Relaxed structures: Ga2NP

In Ga2NP, one N atom in 7 was replaced by C, O or S. All runs used one cell of 28 atoms, in which the atoms and the lattice relaxed.

C substituting for N in Ga2NP (R3m), 1 in 7, relaxed in PBEsol (VASP):
{"group": "R3", "cell": {"a": 9.209, "c": 17.698}, "sites": [["C", "3a", 0, 0, 0.1243], ["Ga", "3a", 0, 0, 0.0137], ["Ga", "3a", 0, 0, 0.4886], ["Ga", "9b", 0.0469, 0.8131, 0.1552], ["Ga", "9b", 0.0492, 0.8105, 0.6819], ["Ga", "9b", 0.143, 0.4279, 0.4889], ["Ga", "9b", 0.1438, 0.4291, 0.0141], ["N", "9b", 0.0469, 0.8111, 0.7916], ["N", "9b", 0.1437, 0.4313, 0.1241], ["P", "3a", 0, 0, 0.6226], ["P", "9b", 0.0486, 0.8077, 0.2896], ["P", "9b", 0.1423, 0.4284, 0.6215]]}

O substituting for N in Ga2NP (R3m), 1 in 7, relaxed in PBEsol (VASP) (doubtful: the cells may differ in a second way, such as a distortion that only some of them made, so their differences needn't come from the stated change):
28
Lattice="-1.736 5.1129 -5.7774 -5.3883 0.9698 5.786 3.6178 4.1275 5.7656" pbc="T T T"
Ga -1.677 5.156 -5.564
O -1.338 5.366 -3.679
P -1.743 7.139 -0.752
P -3.576 4.07 -0.708
P 0.01 4.111 -0.743
Ga -1.764 3.05 0.196
Ga -3.542 6.145 0.202
Ga 0.032 6.15 0.234
N -1.759 3.045 2.148
N -3.516 6.11 2.16
N -0.051 6.077 2.188
Ga -3.586 2.02 2.694
Ga 0.085 2.179 2.693
Ga -1.8 5.033 2.697
Ga -5.206 5.102 2.708
Ga 1.849 5.164 2.74
Ga -3.62 8.173 2.733
Ga -0.427 7.921 2.815
P -3.577 2.046 5.023
P -1.78 5.111 5.044
P 1.806 5.101 5.107
P -3.56 8.167 5.113
Ga -3.571 4.1 5.988
Ga -0.018 4.067 5.995
Ga -1.75 7.154 6.015
N -3.575 4.124 7.947
N -0.117 4.034 7.954
N -1.742 7.181 7.96

S substituting for N in Ga2NP (R3m), 1 in 7, relaxed in PBEsol (VASP):
{"group": "R3", "cell": {"a": 9.493, "c": 17.509}, "sites": [["Ga", "3a", 0, 0, 0.0059], ["Ga", "3a", 0, 0, 0.5115], ["Ga", "9b", 0.0428, 0.2383, 0.178], ["Ga", "9b", 0.0493, 0.2378, 0.6552], ["Ga", "9b", 0.1089, 0.7224, 0.5068], ["Ga", "9b", 0.1437, 0.7118, 0.9859], ["N", "9b", 0.0479, 0.2305, 0.5431], ["N", "9b", 0.1421, 0.7059, 0.8742], ["P", "3a", 0, 0, 0.3755], ["P", "9b", 0.0506, 0.2468, 0.0436], ["P", "9b", 0.1415, 0.7159, 0.3745], ["S", "3a", 0, 0, 0.8736]]}
